Relaxed structures: Mg4Pt2Ag

Biaxial strain was applied to Mg4Pt2Ag in the (0001) plane. Positive strain is tensile. Indices refer to the conventional cell of the ordered crystal (R-3m). The atoms and the rest of the lattice relaxed, so that the only stress is the imposed one.

Mg4Pt2Ag (R-3m), relaxed in PBEsol (GPAW):
{"group": "R-3m", "cell": {"a": 4.506, "c": 21.279}, "sites": [["Ag", "3a", 0, 0, 0], ["Mg", "6c", 0, 0, 0.1309], ["Mg", "6c", 0, 0, 0.3861], ["Pt", "6c", 0, 0, 0.256]]}

Mg4Pt2Ag (R-3m), -0.8% biaxial strain in the (0001) plane, relaxed in r2SCAN (VASP):
{"group": "R-3m", "cell": {"a": 4.475, "c": 21.517}, "sites": [["Ag", "3a", 0, 0, 0], ["Mg", "6c", 0, 0, 0.1309], ["Mg", "6c", 0, 0, 0.3851], ["Pt", "6c", 0, 0, 0.2549]]}

Mg4Pt2Ag (R-3m), -0.8% biaxial strain in the (0001) plane, relaxed in PBEsol (GPAW):
{"group": "R-3m", "cell": {"a": 4.47, "c": 21.437}, "sites": [["Ag", "3a", 0, 0, 0], ["Mg", "6c", 0, 0, 0.131], ["Mg", "6c", 0, 0, 0.3854], ["Pt", "6c", 0, 0, 0.2557]]}

Mg4Pt2Ag (R-3m), -1.6% biaxial strain in the (0001) plane, relaxed in r2SCAN (VASP):
{"group": "R-3m", "cell": {"a": 4.439, "c": 21.704}, "sites": [["Ag", "3a", 0, 0, 0], ["Mg", "6c", 0, 0, 0.131], ["Mg", "6c", 0, 0, 0.3845], ["Pt", "6c", 0, 0, 0.2545]]}

Mg4Pt2Ag (R-3m), -1.6% biaxial strain in the (0001) plane, relaxed in PBEsol (GPAW):
{"group": "R-3m", "cell": {"a": 4.434, "c": 21.617}, "sites": [["Ag", "3a", 0, 0, 0], ["Mg", "6c", 0, 0, 0.131], ["Mg", "6c", 0, 0, 0.3847], ["Pt", "6c", 0, 0, 0.2552]]}

Mg4Pt2Ag (R-3m), -2.4% biaxial strain in the (0001) plane, relaxed in r2SCAN (VASP):
{"group": "R-3m", "cell": {"a": 4.403, "c": 21.911}, "sites": [["Ag", "3a", 0, 0, 0], ["Mg", "6c", 0, 0, 0.131], ["Mg", "6c", 0, 0, 0.3838], ["Pt", "6c", 0, 0, 0.2541]]}

Mg4Pt2Ag (R-3m), -2.4% biaxial strain in the (0001) plane, relaxed in PBEsol (GPAW):
{"group": "R-3m", "cell": {"a": 4.398, "c": 21.823}, "sites": [["Ag", "3a", 0, 0, 0], ["Mg", "6c", 0, 0, 0.1311], ["Mg", "6c", 0, 0, 0.3839], ["Pt", "6c", 0, 0, 0.2548]]}

Mg4Pt2Ag (R-3m), -2.4% biaxial strain in the (0001) plane, other dimensions held, relaxed in r2SCAN (VASP):
{"group": "R-3m", "cell": {"a": 4.403, "c": 21.362}, "sites": [["Ag", "3a", 0, 0, 0], ["Mg", "6c", 0, 0, 0.1312], ["Mg", "6c", 0, 0, 0.3854], ["Pt", "6c", 0, 0, 0.2549]]}

Mg4Pt2Ag (R-3m), -2.4% biaxial strain in the (0001) plane, other dimensions held, relaxed in PBEsol (GPAW):
{"group": "R-3m", "cell": {"a": 4.398, "c": 21.279}, "sites": [["Ag", "3a", 0, 0, 0], ["Mg", "6c", 0, 0, 0.1313], ["Mg", "6c", 0, 0, 0.3857], ["Pt", "6c", 0, 0, 0.2556]]}
